Relaxed structures: Na2Ta2SeS3

Films of Na2Ta2SeS3 with (11-20) faces were cut to different thicknesses. Each has the bulk's composition, and bare surfaces. The in-plane lattice was held at the bulk's, and all atoms relaxed.

Na2Ta2SeS3 (P3m1), relaxed in PBEsol:
{"group": "P3m1", "cell": {"a": 3.39, "c": 14.413}, "sites": [["Na", "1a", 0, 0, 0.0003], ["Na", "1a", 0, 0, 0.5098], ["S", "1b", "1/3", "2/3", 0.372], ["S", "1c", "2/3", "1/3", 0.6494], ["S", "1c", "2/3", "1/3", 0.8625], ["Se", "1b", "1/3", "2/3", 0.1492], ["Ta", "1a", 0, 0, 0.266], ["Ta", "1a", 0, 0, 0.7559]]}

The (11-20) surface of Na2Ta2SeS3 (P3m1), 5.1 Å film, relaxed in PBEsol:
24
Lattice="14.4097 0 0 0 5.8718 0 0 0 16.3899" pbc="T T F"
Se 12.427 0.851 6.156
Na 14.33 3.053 6.238
S 8.928 0.843 6.345
Na 7.064 2.941 6.33
S 1.871 5.036 6.366
S 5.162 4.995 6.37
Ta 10.625 2.365 6.829
Ta 3.502 3.391 6.9
Ta 10.586 0.122 8.195
Na 14.355 0.066 8.195
S 5.102 1.937 8.195
S 1.895 1.972 8.195
S 9.091 3.86 8.195
Se 12.312 3.935 8.195
Ta 3.497 5.793 8.195
Na 7.068 5.825 8.195
Ta 3.502 3.391 9.49
Ta 10.625 2.365 9.561
S 8.928 0.843 10.045
S 1.871 5.036 10.024
S 5.162 4.995 10.02
Na 7.064 2.941 10.06
Se 12.427 0.851 10.234
Na 14.33 3.053 10.152

The (11-20) surface of Na2Ta2SeS3 (P3m1), 6.8 Å film, relaxed in PBEsol:
32
Lattice="14.4097 0 0 0 5.8718 0 0 0 18.0849" pbc="T T F"
Se 12.313 0.896 6.222
Na 14.361 2.951 6.154
Na 7.052 2.927 6.268
S 1.891 4.92 6.416
S 5.136 4.915 6.445
S 8.984 0.948 6.465
Ta 10.61 2.569 6.997
Ta 3.505 3.298 7.001
Na 14.381 0.056 8.003
Na 7.058 5.865 8.097
Ta 3.501 0.086 8.183
S 1.876 1.978 8.212
S 5.126 1.962 8.208
S 9.001 3.908 8.186
Se 12.4 3.902 8.176
Ta 10.62 5.793 8.197
S 9.001 0.972 9.899
Se 12.4 0.966 9.909
Ta 10.62 2.857 9.888
Ta 3.501 3.022 9.902
S 1.876 4.914 9.873
S 5.126 4.898 9.877
Na 7.058 2.93 9.988
Na 14.381 2.992 10.082
Ta 3.505 0.362 11.084
Ta 10.61 5.505 11.088
S 5.136 1.979 11.64
S 8.984 3.884 11.619
S 1.891 1.984 11.669
Na 7.052 5.863 11.817
Na 14.361 0.015 11.93
Se 12.313 3.832 11.863

The (11-20) surface of Na2Ta2SeS3 (P3m1), 8.5 Å film, relaxed in PBEsol:
40
Lattice="14.4097 0 0 0 5.8718 0 0 0 19.7798" pbc="T T F"
Se 12.335 2.01 4.839
Na 11.511 5.01 5.007
Na 7.316 2.645 6.267
S 5.349 4.658 6.318
S 9.242 0.512 6.382
S 1.949 4.796 6.519
Ta 10.924 2.102 6.811
Ta 3.593 3.243 6.907
Na 14.086 0.68 7.076
Na 7.245 5.591 8.025
S 9.311 3.576 8.104
Se 12.468 3.707 8.108
S 2.133 1.776 8.246
S 5.211 1.785 8.191
Ta 3.672 5.669 8.226
Ta 10.743 5.686 8.394
S 9.053 0.699 9.89
Se 12.627 0.739 9.89
Ta 10.751 2.558 9.89
Na 7.253 2.752 9.89
Ta 3.685 2.899 9.89
Na 0.173 2.972 9.89
S 5.302 4.811 9.89
S 2.109 4.86 9.89
Ta 10.743 5.686 11.386
S 2.133 1.776 11.533
S 5.211 1.785 11.589
Ta 3.672 5.669 11.554
S 9.311 3.576 11.676
Se 12.468 3.707 11.672
Na 7.245 5.591 11.755
Na 14.086 0.68 12.704
Ta 3.593 3.243 12.873
Ta 10.924 2.102 12.969
S 1.949 4.796 13.261
S 9.242 0.512 13.398
Na 7.316 2.645 13.513
S 5.349 4.658 13.462
Na 11.511 5.01 14.773
Se 12.335 2.01 14.941
